Relaxed structures: LaAlO3

The amount of Ba in LaAlO3 was varied, by putting it in place of one La atom in cells of 40 and 20 atoms. In each cell the atoms and the lattice relaxed.

Ba substituting for La in LaAlO3 (I4/mcm), 12.5% Ba, relaxed in PBEsol (Quantum ESPRESSO):
{"group": "I-4m2", "cell": {"a": 7.584, "c": 15.196}, "sites": [["Al", "16j", 0.2492, 0.2496, 0.8747], ["Ba", "2b", 0, 0, 0.5], ["La", "2a", 0, 0, 0], ["La", "2c", 0, 0.5, 0.25], ["La", "2d", 0, 0.5, 0.75], ["La", "4e", 0, 0, 0.2499], ["La", "4f", 0, 0.5, 0.0009], ["O", "8g", 0.2426, 0.2426, 0], ["O", "8h", 0.2475, 0.2525, 0.75], ["O", "8i", 0, 0.2278, 0.8735], ["O", "8i", 0, 0.2398, 0.3699], ["O", "8i", 0, 0.2676, 0.1262], ["O", "8i", 0, 0.2753, 0.6255]]}

Ba substituting for La in LaAlO3 (I4/mcm), 25% Ba, relaxed in PBEsol (Quantum ESPRESSO):
{"group": "P-42m", "cell": {"a": 5.385, "c": 7.612}, "sites": [["Al", "4m", 0, 0.5, 0.251], ["Ba", "1d", 0.5, 0.5, 0], ["La", "1a", 0, 0, 0], ["La", "1b", 0.5, 0.5, 0.5], ["La", "1c", 0, 0, 0.5], ["O", "2e", 0, 0.5, 0], ["O", "2f", 0, 0.5, 0.5], ["O", "4n", 0.245, 0.245, 0.7422], ["O", "4n", 0.2452, 0.2452, 0.2579]]}

Ba substituting for La in LaAlO3 (I4/mcm), 25% Ba, relaxed in r2SCAN (VASP):
{"group": "P-42m", "cell": {"a": 5.396, "c": 7.623}, "sites": [["Al", "4m", 0, 0.5, 0.2509], ["Ba", "1d", 0.5, 0.5, 0], ["La", "1a", 0, 0, 0], ["La", "1b", 0.5, 0.5, 0.5], ["La", "1c", 0, 0, 0.5], ["O", "2e", 0, 0.5, 0], ["O", "2f", 0, 0.5, 0.5], ["O", "4n", 0.2449, 0.2449, 0.7426], ["O", "4n", 0.2457, 0.2457, 0.2576]]}
